Relaxed structures: Li2BaSiSSe3

In Li2BaSiSSe3, one Se atom in 12 (site 1 of 2) was replaced by Cl, Br or Sb. All runs used one cell of 32 atoms, in which the atoms and the lattice relaxed.

Li2BaSiSSe3 (Cm), relaxed in HSE06 (our DFT code):
{"group": "Cm", "cell": {"a": 8.337, "b": 9.745, "c": 6.301, "beta": 130.41}, "sites": [["Ba", "2a", 0.0102, 0.5, 0.5073], ["Li", "4b", 0.4986, 0.2586, 0.9999], ["S", "2a", 0.476, 0.5, 0.1237], ["Se", "2a", 0.3486, 0, 0.874], ["Se", "4b", 0.3471, 0.3104, 0.4908], ["Si", "2a", 0.0029, 0, 0.4832]]}

Li2BaSiSSe3 (Cm), relaxed in PBEsol (our DFT code):
{"group": "Cm", "cell": {"a": 8.134, "b": 9.714, "c": 6.228, "beta": 129.97}, "sites": [["Ba", "2a", 0.01, 0.5, 0.5061], ["Li", "4b", 0.4961, 0.2582, 0.9995], ["S", "2a", 0.4781, 0.5, 0.1201], ["Se", "2a", 0.3546, 0, 0.8791], ["Se", "4b", 0.3455, 0.3082, 0.4911], ["Si", "2a", 0.0033, 0, 0.4829]]}

Li2BaSiSSe3 (Cm), relaxed in SOGGA (VASP):
{"group": "Cm", "cell": {"a": 8.058, "b": 9.7, "c": 6.196, "beta": 129.79}, "sites": [["Ba", "2a", 0.4898, 0, 0.4938], ["Li", "4b", 0.0051, 0.2421, 0.0006], ["S", "2a", 0.0209, 0, 0.8806], ["Se", "2a", 0.1439, 0.5, 0.1194], ["Se", "4b", 0.1548, 0.1924, 0.5089], ["Si", "2a", 0.4965, 0.5, 0.5176]]}

Li2BaSiSSe3 (Cm), relaxed in r2SCANh (our DFT code):
{"group": "Cm", "cell": {"a": 8.311, "b": 9.769, "c": 6.297, "beta": 130.27}, "sites": [["Ba", "2a", 0.0101, 0.5, 0.5072], ["Li", "4b", 0.4982, 0.2582, 0.9998], ["S", "2a", 0.4763, 0.5, 0.1241], ["Se", "2a", 0.3481, 0, 0.8743], ["Se", "4b", 0.3477, 0.3104, 0.4906], ["Si", "2a", 0.0029, 0, 0.4833]]}

Cl substituting for Se (site 1 of 2) in Li2BaSiSSe3 (Cm), 1 in 12, spin-polarized, relaxed in HSE06 (our DFT code):
32
Lattice="0.2689 0 9.6734 0 -9.7038 0 8.2437 4.8519 -4.7104" pbc="T T T"
Ba 6.109 0 -2.323
Si 6.127 -4.852 -2.227
Se 7.466 -3.006 -2.212
Se 7.466 3.006 -2.212
S 4.851 -4.852 -0.529
Li 0.022 -7.388 0.041
Li 4.056 -7.197 -0.019
Li 4.056 -2.507 -0.019
Li 0.022 -2.315 0.041
Cl 4.495 0 0.349
Se 0.806 -4.852 0.653
Ba 2.101 0 2.395
Se 3.434 -6.701 2.514
Si 2.089 -4.852 2.529
Ba 6.309 -4.852 2.452
Se 3.434 -3.003 2.514
Se 7.696 -1.878 2.646
Se 7.696 1.878 2.646
Si 6.396 0 2.755
S 0.848 -4.852 4.256
S 5.087 0 4.431
Li 0.209 -7.203 4.865
Li 0.209 -2.501 4.865
Li 4.366 -2.344 4.886
Li 4.366 2.344 4.886
Se 5.156 -4.852 5.532
Se 0.917 0 5.462
Ba 2.243 -4.852 7.232
Se 3.51 -1.866 7.271
Si 2.205 0 7.349
Se 3.51 1.866 7.271
S 0.989 0 9.095

Cl substituting for Se (site 1 of 2) in Li2BaSiSSe3 (Cm), 1 in 12, spin-polarized, relaxed in PBEsol (our DFT code):
32
Lattice="0.2089 0 9.6231 0 -9.6892 0 8.0239 4.8446 -4.7309" pbc="T T T"
Se 7.283 -2.983 -2.251
Ba 5.952 0 -2.338
Se 7.283 2.983 -2.251
Si 5.958 -4.845 -2.247
S 4.692 -4.845 -0.532
Li 0.024 -7.367 0.025
Li 3.981 -7.187 -0.021
Li 3.981 -2.502 -0.021
Li 0.024 -2.322 0.025
Cl 4.393 0 0.326
Se 0.733 -4.845 0.609
Ba 6.116 -4.845 2.423
Ba 2.047 0 2.387
Se 3.338 -6.709 2.482
Si 2.006 -4.845 2.497
Se 3.338 -2.98 2.482
Se 7.431 -1.886 2.557
Se 7.431 1.886 2.557
Si 6.118 0 2.685
S 0.774 -4.845 4.238
S 4.852 0 4.411
Li 0.198 -7.199 4.834
Li 0.198 -2.49 4.834
Li 4.219 -2.352 4.851
Li 4.219 2.352 4.851
Se 0.838 0 5.403
Se 4.933 -4.845 5.453
Ba 2.126 -4.845 7.196
Se 3.391 -1.885 7.236
Se 3.391 1.885 7.236
Si 2.102 0 7.311
S 0.879 0 9.061

Cl substituting for Se (site 1 of 2) in Li2BaSiSSe3 (Cm), 1 in 12, spin-polarized, relaxed in r2SCAN (our DFT code):
32
Lattice="0.256 0 9.7063 0 -9.7464 0 8.2119 4.8732 -4.7366" pbc="T T T"
Ba 6.093 0 -2.333
Si 6.104 -4.873 -2.243
Se 7.436 -3.019 -2.232
Se 7.436 3.019 -2.232
S 4.833 -4.873 -0.538
Li 0.019 -7.416 0.034
Li 4.054 -7.234 -0.019
Li 4.054 -2.513 -0.019
Li 0.019 -2.33 0.034
Cl 4.486 0 0.34
Se 0.803 -4.873 0.648
Ba 2.1 0 2.405
Se 3.416 -6.733 2.519
Si 2.078 -4.873 2.533
Ba 6.279 -4.873 2.457
Se 3.416 -3.014 2.519
Se 7.639 -1.884 2.637
Se 7.639 1.884 2.637
Si 6.345 0 2.766
S 0.841 -4.873 4.267
S 5.048 0 4.453
Li 0.202 -7.238 4.88
Li 0.202 -2.509 4.88
Li 4.34 -2.361 4.904
Li 4.34 2.361 4.904
Se 5.127 -4.873 5.54
Se 0.908 0 5.474
Ba 2.224 -4.873 7.258
Se 3.483 -1.876 7.297
Se 3.483 1.876 7.297
Si 2.185 0 7.372
S 0.97 0 9.122

Cl substituting for Se (site 1 of 2) in Li2BaSiSSe3 (Cm), 1 in 12, spin-polarized, relaxed in SOGGA (VASP):
32
Lattice="0.198 0 9.5946 0 -9.6795 0 7.9436 4.8398 -4.7242" pbc="T T T"
Se 7.21 -2.975 -2.251
Ba 5.891 0 -2.333
Se 7.21 2.975 -2.251
Si 5.894 -4.84 -2.241
S 4.631 -4.84 -0.529
Li 0.028 -7.356 0.024
Li 3.953 -7.185 -0.019
Li 3.953 -2.494 -0.019
Li 0.028 -2.323 0.024
Cl 4.343 0 0.317
Se 0.713 -4.84 0.596
Ba 6.047 -4.84 2.412
Ba 2.024 0 2.381
Se 3.301 -6.708 2.473
Si 1.978 -4.84 2.488
Se 3.301 -2.971 2.473
Se 7.347 -1.889 2.535
Se 7.347 1.889 2.535
Si 6.044 0 2.668
S 0.75 -4.84 4.228
S 4.783 0 4.392
Li 0.21 -7.195 4.818
Li 0.21 -2.485 4.818
Li 4.183 -2.353 4.834
Li 4.183 2.353 4.834
Se 4.868 -4.84 5.426
Se 0.818 0 5.38
Ba 2.096 -4.84 7.175
Se 3.352 -1.889 7.213
Se 3.352 1.889 7.213
Si 2.071 0 7.292
S 0.849 0 9.038

Cl substituting for Se (site 1 of 2) in Li2BaSiSSe3 (Cm), 1 in 12, spin-polarized, relaxed in r2SCANh (our DFT code):
32
Lattice="0.2619 0 9.6885 0 -9.7332 0 8.2112 4.8666 -4.7228" pbc="T T T"
Ba 6.09 0 -2.327
Si 6.102 -4.867 -2.235
Se 7.431 -3.016 -2.22
Se 7.431 3.016 -2.22
S 4.83 -4.867 -0.536
Li 0.021 -7.407 0.038
Li 4.049 -7.225 -0.017
Li 4.049 -2.508 -0.017
Li 0.021 -2.326 0.038
Cl 4.476 0 0.343
Se 0.806 -4.867 0.652
Ba 2.097 0 2.401
Se 3.415 -6.721 2.518
Si 2.079 -4.867 2.531
Ba 6.281 -4.867 2.453
Se 3.415 -3.012 2.518
Se 7.65 -1.882 2.642
Se 7.65 1.882 2.642
Si 6.363 0 2.759
S 0.843 -4.867 4.26
S 5.056 0 4.433
Li 0.207 -7.228 4.872
Li 0.207 -2.505 4.872
Li 4.347 -2.356 4.894
Li 4.347 2.356 4.894
Se 5.135 -4.867 5.535
Se 0.914 0 5.467
Ba 2.231 -4.867 7.245
Se 3.487 -1.87 7.283
Se 3.487 1.87 7.283
Si 2.19 0 7.358
S 0.978 0 9.105

Br substituting for Se (site 1 of 2) in Li2BaSiSSe3 (Cm), 1 in 12, spin-polarized, relaxed in HSE06 (our DFT code):
32
Lattice="0.2744 0 9.7125 0 -9.7091 0 8.2756 4.8546 -4.7258" pbc="T T T"
Ba 6.155 0 -2.422
Si 6.153 -4.855 -2.243
Se 7.494 -3.01 -2.222
Se 7.494 3.01 -2.222
S 4.885 -4.855 -0.537
Li 0.054 -7.4 0.045
Li 4.033 -7.124 -0.041
Li 4.033 -2.585 -0.041
Li 0.054 -2.309 0.045
Br 4.609 0 0.385
Se 0.844 -4.855 0.651
Ba 2.073 0 2.449
Se 3.443 -6.703 2.528
Si 2.1 -4.855 2.549
Ba 6.331 -4.855 2.479
Se 3.443 -3.006 2.528
Se 7.745 -1.883 2.692
Se 7.745 1.883 2.692
Si 6.445 0 2.788
S 0.842 -4.855 4.265
S 5.093 0 4.436
Li 0.176 -7.198 4.898
Li 0.176 -2.511 4.898
Li 4.373 -2.345 4.899
Li 4.373 2.345 4.899
Se 0.904 0 5.508
Se 5.177 -4.855 5.561
Ba 2.244 -4.855 7.239
Se 3.522 -1.867 7.286
Se 3.522 1.867 7.286
Si 2.216 0 7.382
S 1.024 0 9.144

Br substituting for Se (site 1 of 2) in Li2BaSiSSe3 (Cm), 1 in 12, spin-polarized, relaxed in PBEsol (our DFT code):
32
Lattice="0.212 0 9.6567 0 -9.6952 0 8.0626 4.8476 -4.7456" pbc="T T T"
Ba 5.996 0 -2.443
Si 5.987 -4.848 -2.264
Se 7.312 -2.986 -2.26
Se 7.312 2.986 -2.26
S 4.728 -4.848 -0.542
Li 0.061 -7.38 0.037
Li 3.937 -7.114 -0.041
Li 3.937 -2.581 -0.041
Li 0.061 -2.316 0.037
Br 4.499 0 0.369
Se 0.776 -4.848 0.603
Ba 6.144 -4.848 2.446
Ba 2.015 0 2.446
Se 3.347 -6.711 2.493
Si 2.017 -4.848 2.515
Se 3.347 -2.984 2.493
Se 7.497 -1.896 2.605
Se 7.497 1.896 2.605
Si 6.19 0 2.711
S 0.761 -4.848 4.242
S 4.857 0 4.394
Li 0.157 -7.194 4.865
Li 0.157 -2.501 4.865
Li 4.232 -2.354 4.856
Li 4.232 2.354 4.856
Se 0.824 0 5.448
Se 4.958 -4.848 5.474
Ba 2.137 -4.848 7.197
Se 3.411 -1.883 7.244
Se 3.411 1.883 7.244
Si 2.117 0 7.341
S 0.919 0 9.11

Br substituting for Se (site 1 of 2) in Li2BaSiSSe3 (Cm), 1 in 12, spin-polarized, relaxed in r2SCAN (our DFT code):
32
Lattice="0.264 0 9.7457 0 -9.7529 0 8.2438 4.8764 -4.7499" pbc="T T T"
Ba 6.138 0 -2.436
Si 6.13 -4.876 -2.258
Se 7.463 -3.022 -2.239
Se 7.463 3.022 -2.239
S 4.864 -4.876 -0.545
Li 0.053 -7.43 0.042
Li 4.025 -7.162 -0.04
Li 4.025 -2.591 -0.04
Li 0.053 -2.323 0.042
Br 4.602 0 0.379
Se 0.843 -4.876 0.646
Se 3.426 -6.735 2.535
Ba 6.303 -4.876 2.485
Se 3.426 -3.018 2.535
Ba 2.072 0 2.461
Si 2.089 -4.876 2.554
Se 7.695 -1.891 2.69
Se 7.695 1.891 2.69
Si 6.404 0 2.8
S 0.832 -4.876 4.276
S 5.053 0 4.45
Li 0.166 -7.233 4.914
Li 0.166 -2.52 4.914
Li 4.351 -2.363 4.916
Li 4.351 2.363 4.916
Se 0.896 0 5.52
Se 5.152 -4.876 5.57
Ba 2.23 -4.876 7.265
Se 3.498 -1.877 7.312
Se 3.498 1.877 7.312
Si 2.199 0 7.405
S 1.009 0 9.173

Br substituting for Se (site 1 of 2) in Li2BaSiSSe3 (Cm), 1 in 12, spin-polarized, relaxed in SOGGA (VASP):
32
Lattice="0.2063 0 9.6197 0 -9.6839 0 7.987 4.842 -4.7305" pbc="T T T"
Ba 5.938 0 -2.436
Si 5.927 -4.842 -2.253
Se 7.244 -2.976 -2.25
Se 7.244 2.976 -2.25
S 4.668 -4.842 -0.536
Li 0.067 -7.367 0.042
Li 3.902 -7.111 -0.038
Li 3.902 -2.573 -0.038
Li 0.067 -2.317 0.042
Br 4.448 0 0.37
Se 0.759 -4.842 0.589
Ba 6.081 -4.842 2.433
Ba 1.993 0 2.436
Se 3.312 -6.708 2.484
Si 1.989 -4.842 2.507
Se 3.312 -2.975 2.484
Se 7.429 -1.902 2.591
Se 7.429 1.902 2.591
Si 6.137 0 2.689
S 0.735 -4.842 4.228
S 4.795 0 4.359
Li 0.17 -7.191 4.847
Li 0.17 -2.493 4.847
Li 4.203 -2.353 4.833
Li 4.203 2.353 4.833
Se 4.904 -4.842 5.443
Se 0.811 0 5.419
Ba 2.117 -4.842 7.169
Se 3.381 -1.885 7.214
Se 3.381 1.885 7.214
Si 2.092 0 7.317
S 0.892 0 9.078

Br substituting for Se (site 1 of 2) in Li2BaSiSSe3 (Cm), 1 in 12, spin-polarized, relaxed in r2SCANh (our DFT code):
32
Lattice="0.2707 0 9.7293 0 -9.7391 0 8.2424 4.8695 -4.7362" pbc="T T T"
Ba 6.134 0 -2.428
Si 6.128 -4.87 -2.25
Se 7.458 -3.02 -2.227
Se 7.458 3.02 -2.227
S 4.862 -4.87 -0.543
Li 0.054 -7.42 0.045
Li 4.019 -7.152 -0.038
Li 4.019 -2.587 -0.038
Li 0.054 -2.319 0.045
Br 4.591 0 0.382
Se 0.845 -4.87 0.65
Se 3.425 -6.723 2.534
Ba 6.305 -4.87 2.482
Se 3.425 -3.016 2.534
Ba 2.07 0 2.458
Si 2.09 -4.87 2.553
Se 7.705 -1.889 2.696
Se 7.705 1.889 2.696
Si 6.421 0 2.796
S 0.835 -4.87 4.27
S 5.064 0 4.436
Li 0.171 -7.222 4.908
Li 0.171 -2.517 4.908
Li 4.358 -2.358 4.907
Li 4.358 2.358 4.907
Se 0.902 0 5.514
Se 5.162 -4.87 5.565
Ba 2.239 -4.87 7.253
Se 3.502 -1.871 7.298
Se 3.502 1.871 7.298
Si 2.205 0 7.392
S 1.017 0 9.156

Sb substituting for Se (site 1 of 2) in Li2BaSiSSe3 (Cm), 1 in 12, spin-polarized, relaxed in HSE06 (our DFT code):
32
Lattice="0.1907 0 9.7328 0 -9.7356 0 8.2992 4.8678 -4.8059" pbc="T T T"
Ba 6.282 0 -2.572
Si 6.168 -4.868 -2.331
Se 7.51 -3.027 -2.337
Se 7.51 3.027 -2.337
S 4.93 -4.868 -0.599
Li 0.068 -7.416 0.018
Li 3.926 -6.994 -0.048
Li 3.926 -2.741 -0.048
Li 0.068 -2.32 0.018
Li 8.292 -2.312 0.084
Li 8.292 2.312 0.084
Se 0.917 -4.868 0.597
Sb 4.949 0 0.553
Ba 6.303 -4.868 2.45
Se 3.446 -6.726 2.512
Si 2.118 -4.868 2.537
Se 3.446 -3.01 2.512
Ba 2.039 0 2.49
Se 7.636 -1.855 2.623
Se 7.636 1.855 2.623
Si 6.296 0 2.662
S 0.821 -4.868 4.222
S 5.025 0 4.379
Li 4.323 -2.337 4.907
Li 4.323 2.337 4.907
Se 5.077 -4.868 5.519
Se 0.838 0 5.537
Ba 2.162 -4.868 7.18
Se 3.481 -1.845 7.352
Si 2.14 0 7.41
Se 3.481 1.845 7.352
S 0.929 0 9.157

Sb substituting for Se (site 1 of 2) in Li2BaSiSSe3 (Cm), 1 in 12, spin-polarized, relaxed in PBEsol (our DFT code):
32
Lattice="0.1539 0 9.6925 0 -9.6943 0 8.092 4.8471 -4.8133" pbc="T T T"
Ba 6.119 0 -2.587
Se 7.337 -2.992 -2.356
Se 7.337 2.992 -2.356
Si 6.008 -4.847 -2.346
S 4.774 -4.847 -0.603
Li 0.089 -7.375 0.029
Li 3.836 -6.989 -0.047
Li 3.836 -2.705 -0.047
Li 0.089 -2.32 0.029
Li 8.041 -2.299 0.064
Li 8.041 2.299 0.064
Sb 4.793 0 0.492
Se 0.871 -4.847 0.562
Ba 6.131 -4.847 2.427
Se 3.371 -6.722 2.486
Si 2.053 -4.847 2.522
Se 3.371 -2.972 2.486
Ba 1.989 0 2.488
Se 7.438 -1.866 2.593
Si 6.098 0 2.623
Se 7.438 1.866 2.593
S 0.751 -4.847 4.213
S 4.825 0 4.349
Li 4.205 -2.337 4.871
Li 4.205 2.337 4.871
Se 4.894 -4.847 5.448
Se 0.775 0 5.486
Ba 2.089 -4.847 7.158
Se 3.395 -1.853 7.313
Se 3.395 1.853 7.313
Si 2.056 0 7.377
S 0.847 0 9.134

Sb substituting for Se (site 1 of 2) in Li2BaSiSSe3 (Cm), 1 in 12, spin-polarized, relaxed in r2SCAN (our DFT code):
32
Lattice="0.1858 0 9.7651 0 -9.7714 0 8.2756 4.8857 -4.8256" pbc="T T T"
Ba 6.262 0 -2.583
Si 6.15 -4.886 -2.342
Se 7.486 -3.035 -2.349
Se 7.486 3.035 -2.349
S 4.914 -4.886 -0.605
Li 0.068 -7.44 0.021
Li 3.925 -7.033 -0.047
Li 3.925 -2.738 -0.047
Li 0.068 -2.332 0.021
Li 8.264 -2.323 0.081
Li 8.264 2.323 0.081
Sb 4.937 0 0.547
Se 0.914 -4.886 0.596
Se 3.433 -6.752 2.521
Si 2.11 -4.886 2.544
Ba 6.284 -4.886 2.458
Se 3.433 -3.019 2.521
Ba 2.037 0 2.499
Se 7.607 -1.864 2.632
Se 7.607 1.864 2.632
Si 6.271 0 2.667
S 0.818 -4.886 4.237
S 4.999 0 4.387
Li 4.308 -2.351 4.921
Li 4.308 2.351 4.921
Se 5.062 -4.886 5.531
Se 0.836 0 5.548
Ba 2.155 -4.886 7.211
Se 3.465 -1.854 7.373
Si 2.128 0 7.432
Se 3.465 1.854 7.373
S 0.919 0 9.184

Sb substituting for Se (site 1 of 2) in Li2BaSiSSe3 (Cm), 1 in 12, spin-polarized, relaxed in SOGGA (VASP):
32
Lattice="0.1485 0 9.6767 0 -9.6717 0 8.0134 4.8359 -4.8087" pbc="T T T"
Ba 6.061 0 -2.593
Se 7.27 -2.979 -2.357
Se 7.27 2.979 -2.357
Si 5.948 -4.836 -2.345
S 4.72 -4.836 -0.604
Li 0.099 -7.354 0.032
Li 3.783 -6.973 -0.043
Li 3.783 -2.698 -0.043
Li 0.099 -2.317 0.032
Li 7.944 -2.293 0.063
Li 7.944 2.293 0.063
Sb 4.747 0 0.474
Se 0.871 -4.836 0.552
Ba 6.07 -4.836 2.42
Se 3.345 -6.713 2.484
Si 2.034 -4.836 2.522
Se 3.345 -2.958 2.484
Ba 1.972 0 2.485
Se 7.366 -1.867 2.591
Si 6.032 0 2.622
Se 7.366 1.867 2.591
S 0.729 -4.836 4.206
S 4.758 0 4.341
Li 4.167 -2.336 4.863
Li 4.167 2.336 4.863
Se 4.841 -4.836 5.427
Se 0.763 0 5.47
Ba 2.069 -4.836 7.143
Se 3.369 -1.853 7.301
Se 3.369 1.853 7.301
Si 2.033 0 7.367
S 0.829 0 9.122

Sb substituting for Se (site 1 of 2) in Li2BaSiSSe3 (Cm), 1 in 12, spin-polarized, relaxed in r2SCANh (our DFT code):
32
Lattice="0.1889 0 9.7538 0 -9.7581 0 8.2708 4.8791 -4.8173" pbc="T T T"
Ba 6.259 0 -2.578
Si 6.147 -4.879 -2.338
Se 7.48 -3.034 -2.343
Se 7.48 3.034 -2.343
S 4.912 -4.879 -0.605
Li 0.068 -7.43 0.02
Li 3.915 -7.021 -0.047
Li 3.915 -2.737 -0.047
Li 0.068 -2.328 0.02
Li 8.263 -2.321 0.084
Li 8.263 2.321 0.084
Se 0.918 -4.879 0.597
Sb 4.943 0 0.554
Se 3.429 -6.74 2.52
Si 2.109 -4.879 2.542
Ba 6.282 -4.879 2.456
Se 3.429 -3.018 2.52
Ba 2.036 0 2.497
Se 7.605 -1.86 2.632
Se 7.605 1.86 2.632
Si 6.274 0 2.669
S 0.819 -4.879 4.229
S 5.001 0 4.383
Li 4.308 -2.349 4.917
Li 4.308 2.349 4.917
Se 5.066 -4.879 5.528
Se 0.84 0 5.545
Ba 2.157 -4.879 7.2
Se 3.464 -1.85 7.365
Si 2.131 0 7.423
Se 3.464 1.85 7.365
S 0.925 0 9.171
